Relaxed structures: HfSnTe4

In HfSnTe4, one Te atom in 16 (site 3 of 4) was replaced by I or Bi. All runs used one cell of 24 atoms, in which the atoms and the lattice relaxed.

HfSnTe4 (P3m1), relaxed in r2SCAN+D3(BJ) (VASP):
{"group": "P3m1", "cell": {"a": 4.04, "c": 13.671}, "sites": [["Hf", "1c", "2/3", "1/3", 0.8731], ["Sn", "1b", "1/3", "2/3", 0.3766], ["Te", "1a", 0, 0, 0.5063], ["Te", "1a", 0, 0, 0.9986], ["Te", "1b", "1/3", "2/3", 0.7481], ["Te", "1c", "2/3", "1/3", 0.2473]]}

HfSnTe4 (P3m1), relaxed in LDA (SIESTA):
{"group": "P3m1", "cell": {"a": 3.98, "c": 13.045}, "sites": [["Hf", "1b", "1/3", "2/3", 0.8723], ["Sn", "1c", "2/3", "1/3", 0.377], ["Te", "1a", 0, 0, 0.0037], ["Te", "1a", 0, 0, 0.5164], ["Te", "1b", "1/3", "2/3", 0.2391], ["Te", "1c", "2/3", "1/3", 0.7414]]}

I substituting for Te (site 3 of 4) in HfSnTe4 (P3m1), 1 in 16, relaxed in r2SCAN+D3(BJ) (VASP):
{"group": "P3m1", "cell": {"a": 8.097, "c": 13.625}, "sites": [["Hf", "1b", "1/3", "2/3", 0.1279], ["Hf", "3d", 0.3454, 0.1727, 0.1305], ["I", "1a", 0, 0, 0.9991], ["Sn", "1c", "2/3", "1/3", 0.6211], ["Sn", "3d", 0.1664, 0.3329, 0.6224], ["Te", "1a", 0, 0, 0.4928], ["Te", "1b", "1/3", "2/3", 0.7514], ["Te", "1c", "2/3", "1/3", 0.2589], ["Te", "3d", 0.0011, 0.5006, 0.4926], ["Te", "3d", 0.1651, 0.3302, 0.2512], ["Te", "3d", 0.3339, 0.1669, 0.7511], ["Te", "3d", 0.5008, 0.0016, 0.0019]]}

I substituting for Te (site 3 of 4) in HfSnTe4 (P3m1), 1 in 16, relaxed in rev-vdW-DF2 (VASP):
{"group": "P3m1", "cell": {"a": 8.06, "c": 13.624}, "sites": [["Hf", "1b", "1/3", "2/3", 0.1285], ["Hf", "3d", 0.3456, 0.1728, 0.131], ["I", "1a", 0, 0, 0.9986], ["Sn", "1c", "2/3", "1/3", 0.6188], ["Sn", "3d", 0.1664, 0.3327, 0.6224], ["Te", "1a", 0, 0, 0.488], ["Te", "1b", "1/3", "2/3", 0.7556], ["Te", "1c", "2/3", "1/3", 0.2617], ["Te", "3d", 0.0033, 0.5017, 0.4875], ["Te", "3d", 0.1651, 0.3302, 0.2538], ["Te", "3d", 0.3355, 0.1677, 0.7547], ["Te", "3d", 0.5006, 0.0012, 0.0002]]}

I substituting for Te (site 3 of 4) in HfSnTe4 (P3m1), 1 in 16, relaxed in LDA (SIESTA):
{"group": "P3m1", "cell": {"a": 7.951, "c": 13.185}, "sites": [["Hf", "1b", "1/3", "2/3", 0.1282], ["Hf", "3d", 0.3445, 0.1722, 0.1309], ["I", "1a", 0, 0, 0.9963], ["Sn", "1c", "2/3", "1/3", 0.6188], ["Sn", "3d", 0.1663, 0.3327, 0.6226], ["Te", "1a", 0, 0, 0.4843], ["Te", "1b", "1/3", "2/3", 0.7592], ["Te", "1c", "2/3", "1/3", 0.2637], ["Te", "3d", 0.0035, 0.5017, 0.4838], ["Te", "3d", 0.1651, 0.3303, 0.2566], ["Te", "3d", 0.3355, 0.1678, 0.7583], ["Te", "3d", 0.5005, 0.0011, 0.9975]]}

Bi substituting for Te (site 3 of 4) in HfSnTe4 (P3m1), 1 in 16, relaxed in r2SCAN+D3(BJ) (VASP):
{"group": "P3m1", "cell": {"a": 8.088, "c": 13.416}, "sites": [["Bi", "1a", 0, 0, 0.9859], ["Hf", "1b", "1/3", "2/3", 0.1269], ["Hf", "3d", 0.3324, 0.1662, 0.1267], ["Sn", "1c", "2/3", "1/3", 0.6234], ["Sn", "3d", 0.1665, 0.3331, 0.6252], ["Te", "1a", 0, 0, 0.4934], ["Te", "1b", "1/3", "2/3", 0.7558], ["Te", "1c", "2/3", "1/3", 0.2526], ["Te", "3d", 0.0011, 0.5006, 0.9993], ["Te", "3d", 0.0011, 0.5006, 0.4924], ["Te", "3d", 0.1666, 0.3332, 0.2536], ["Te", "3d", 0.3347, 0.1674, 0.7568]]}

Bi substituting for Te (site 3 of 4) in HfSnTe4 (P3m1), 1 in 16, relaxed in rev-vdW-DF2 (VASP):
{"group": "P3m1", "cell": {"a": 8.074, "c": 13.293}, "sites": [["Bi", "1a", 0, 0, 0.982], ["Hf", "1b", "1/3", "2/3", 0.1274], ["Hf", "3d", 0.3331, 0.1665, 0.127], ["Sn", "1c", "2/3", "1/3", 0.6211], ["Sn", "3d", 0.1664, 0.3328, 0.6258], ["Te", "1a", 0, 0, 0.4885], ["Te", "1b", "1/3", "2/3", 0.7606], ["Te", "1c", "2/3", "1/3", 0.2559], ["Te", "3d", 0.0009, 0.5005, 0.997], ["Te", "3d", 0.0026, 0.5013, 0.4869], ["Te", "3d", 0.1664, 0.3329, 0.2565], ["Te", "3d", 0.3371, 0.1686, 0.7617]]}

Bi substituting for Te (site 3 of 4) in HfSnTe4 (P3m1), 1 in 16, relaxed in LDA (SIESTA):
{"group": "P3m1", "cell": {"a": 7.979, "c": 12.867}, "sites": [["Bi", "1a", 0, 0, 0.9807], ["Hf", "1b", "1/3", "2/3", 0.1275], ["Hf", "3d", 0.3338, 0.1669, 0.1272], ["Sn", "1c", "2/3", "1/3", 0.6206], ["Sn", "3d", 0.1663, 0.3327, 0.6257], ["Te", "1a", 0, 0, 0.4848], ["Te", "1b", "1/3", "2/3", 0.7637], ["Te", "1c", "2/3", "1/3", 0.2588], ["Te", "3d", 0.0009, 0.5004, 0.9951], ["Te", "3d", 0.0027, 0.5013, 0.4831], ["Te", "3d", 0.1663, 0.3325, 0.2588], ["Te", "3d", 0.3369, 0.1684, 0.7649]]}
